Tetragonal Ag2TeI4 from first principles

The starting structure is a calculated one from the Alexandria database (agm006063573).

Our DFT code relaxed the cell in HSE06, with our DFT code's soft PAW datasets, plane waves to 420 eV, Gaussian smearing of 0.02 eV, and energies, forces and stresses corrected to twice the k-points along each axis by r2SCAN's change. A copy was also relaxed with r2SCAN (our DFT code) and the machine-learned potential MACE-MPA-0.

Computing times, on virtual CPUs of a shared AMD EPYC server
Method | k-points | One run
HSE06 (our DFT code) | 3×3×3 | 46 s on 2 CPUs
r2SCAN (our DFT code) | 5×5×5 | 69 s on 1 CPU
r2SCAN+D3(BJ)-ATM (our DFT code) | 5×5×5 | 31 s on 1 CPU
v2-sregTM (VASP) | 5×5×5 | not given
SOGGA11-X (VASP) | 3×3×3 | not given
MACE-MPA-0 | n/a | under 1 s on 1 CPU
One run is the wall time to compute the 7-atom cell from scratch, at fixed geometry with those k-points, plus any analysis of its bands, orbitals and charges, which differs between methods. Semilocal runs correct the energies, forces and stresses of HSE06 (our DFT code) for a coarse k-mesh, and a single run's time leaves them out.

Spin-orbit coupling is left out of the properties listed below, though the crystal holds I and Te. The formation energy's elemental references include the I2 molecule.

data_Ag2TeI4
_symmetry_space_group_name_H-M 'I4/m'
_symmetry_Int_Tables_number 87
_cell_length_a 8.413
_cell_length_b 8.413
_cell_length_c 7.868
_cell_angle_alpha 90
_cell_angle_beta 90
_cell_angle_gamma 90
loop_
_atom_site_label
_atom_site_fract_x
_atom_site_fract_y
_atom_site_fract_z
Ag1 0 0.5 0.25
Te1 0 0 0
I1 0.1654 0.3124 0

Property | Method and value
Band gap (eV) | HSE06 gives 2.46, r2SCAN gives 1.77
Formation energy (eV/atom) | HSE06 gives −0.329, r2SCAN gives −0.344, MACE-MPA-0 gives −0.327
Volume per atom (Å³) | HSE06 gives 39.77, r2SCAN gives 37.32, MACE-MPA-0 gives 40.31
Bulk modulus (GPa) | MACE-MPA-0 gives 5

SOGGA11-X typically makes a semiconductor's gap 1.6 eV too wide. The hybrid SOGGA11-X in the program VASP disagrees on the band gap, giving 4.05 eV.

At 0 K, HSE06 finds no imaginary vibration at the zone centre.